Relaxed structures: K2TaBiO6

In K2TaBiO6, one O atom in 18 was replaced by H or F. All runs used one cell of 30 atoms, in which the atoms and the lattice relaxed.

H substituting for O in K2TaBiO6 (Fm-3m), 1 in 18, relaxed in PBE (VASP):
{"group": "Fmm2", "cell": {"a": 8.31, "b": 24.956, "c": 8.317}, "sites": [["Bi", "4a", 0, 0, 0.0064], ["Bi", "8c", 0, 0.1672, 0.4999], ["H", "4a", 0, 0, 0.257], ["K", "8b", 0.25, 0.25, 0.2503], ["K", "16e", 0.2482, 0.0867, 0.7536], ["O", "4a", 0, 0, 0.7428], ["O", "8c", 0, 0.0791, 0.488], ["O", "8c", 0, 0.0877, 0.0067], ["O", "8c", 0, 0.1649, 0.7586], ["O", "8c", 0, 0.1678, 0.2413], ["O", "8c", 0, 0.2471, 0.9986], ["O", "8d", 0.2344, 0, 0.4865], ["O", "16e", 0.2413, 0.1668, 0.9998], ["Ta", "4a", 0, 0, 0.517], ["Ta", "8c", 0, 0.1671, 0.0016]]}

F substituting for O in K2TaBiO6 (Fm-3m), 1 in 18, spin-polarized, relaxed in PBE (VASP):
{"group": "Fmm2", "cell": {"a": 8.293, "b": 24.88, "c": 8.417}, "sites": [["Bi", "4a", 0, 0, 0.9896], ["Bi", "8c", 0, 0.167, 0.5001], ["F", "4a", 0, 0, 0.2655], ["K", "8b", 0.25, 0.25, 0.25], ["K", "16e", 0.2475, 0.0863, 0.2504], ["O", "4a", 0, 0, 0.7385], ["O", "8c", 0, 0.08, 0.496], ["O", "8c", 0, 0.088, 0.0014], ["O", "8c", 0, 0.1663, 0.7591], ["O", "8c", 0, 0.1671, 0.2405], ["O", "8c", 0, 0.2475, 0.9995], ["O", "8d", 0.236, 0, 0.4983], ["O", "16e", 0.2418, 0.1671, 0.9998], ["Ta", "4a", 0, 0, 0.5153], ["Ta", "8c", 0, 0.1672, 0.0002]]}
